Relaxed structures: Li3MoI6

In Li3MoI6 at 15 GPa, every Li atom was replaced by Na or Rb. Each began in the structure of Li3MoI6, and the atoms and the lattice relaxed at 15 GPa within its symmetry.

Na3MoI6 (Fm-3m), at 15 GPa, relaxed in PBEsol (VASP):
{"group": "Fm-3m", "cell": {"a": 10.238}, "sites": [["I", "24e", 0, 0, 0.2488], ["Mo", "4a", 0, 0, 0], ["Na", "4b", 0, 0, 0.5], ["Na", "8c", 0.25, 0.25, 0.25]]}

Rb3MoI6 (Fm-3m), at 15 GPa, spin-polarized, relaxed in PBEsol (VASP):
{"group": "Fm-3m", "cell": {"a": 10.748}, "sites": [["I", "24e", 0, 0, 0.2385], ["Mo", "4a", 0, 0, 0], ["Rb", "4b", 0, 0, 0.5], ["Rb", "8c", 0.25, 0.25, 0.25]]}
